Relaxed structures: NiSi

The outermost plane of Ni on both faces of a (010) film of NiSi was replaced by Co, Pd or Pt. The film has 12 atoms in its cell. They relaxed, at the in-plane lattice that an earlier step gave it.

A (010) film of NiSi, about 10 Å thick, relaxed in PBEsol (VASP):
12
Lattice="4.6864 0 0 0 2.966 0 0 0 21.1323" pbc="T T F"
Si 0.699 1.483 6.5
Ni 3.042 1.483 6.648
Ni 1.581 0 8.149
Si 3.942 0 8.095
Si 0.737 1.483 9.754
Ni 3.085 1.483 9.755
Ni 1.601 0 11.377
Si 3.949 0 11.379
Si 0.744 1.483 13.037
Ni 3.105 1.483 12.983
Ni 1.645 0 14.484
Si 3.987 0 14.633

A (010) film of NiSi, about 10 Å thick, with Co for the outermost Ni, spin-polarized, relaxed in PBEsol (VASP):
12
Lattice="4.6864 0 0 0 2.966 0 0 0 21.1323" pbc="T T F"
Si 0.718 1.483 6.567
Co 3.059 1.483 6.683
Si 3.942 0 8.091
Ni 1.589 0 8.203
Si 0.73 1.483 9.76
Ni 3.089 1.483 9.774
Ni 1.597 0 11.358
Si 3.956 0 11.372
Ni 3.097 1.483 12.929
Si 0.744 1.483 13.042
Co 1.627 0 14.45
Si 3.968 0 14.566

A (010) film of NiSi, about 10 Å thick, with Pd for the outermost Ni, relaxed in PBEsol (VASP):
12
Lattice="4.6864 0 0 0 2.966 0 0 0 21.1323" pbc="T T F"
Si 0.705 1.483 6.438
Pd 3.038 1.483 6.411
Ni 1.57 0 8.138
Si 3.941 0 8.114
Si 0.738 1.483 9.744
Ni 3.082 1.483 9.755
Ni 1.604 0 11.378
Si 3.948 0 11.388
Si 0.746 1.483 13.019
Ni 3.116 1.483 12.994
Pd 1.649 0 14.721
Si 3.981 0 14.695

A (010) film of NiSi, about 10 Å thick, with Pt for the outermost Ni, relaxed in PBEsol (VASP):
12
Lattice="4.6864 0 0 0 2.966 0 0 0 21.1323" pbc="T T F"
Si 0.724 1.483 6.395
Pt 3.065 1.483 6.417
Ni 1.558 0 8.127
Si 3.947 0 8.122
Si 0.739 1.483 9.743
Ni 3.08 1.483 9.756
Ni 1.607 0 11.376
Si 3.947 0 11.389
Si 0.739 1.483 13.01
Ni 3.128 1.483 13.005
Pt 1.621 0 14.715
Si 3.962 0 14.738
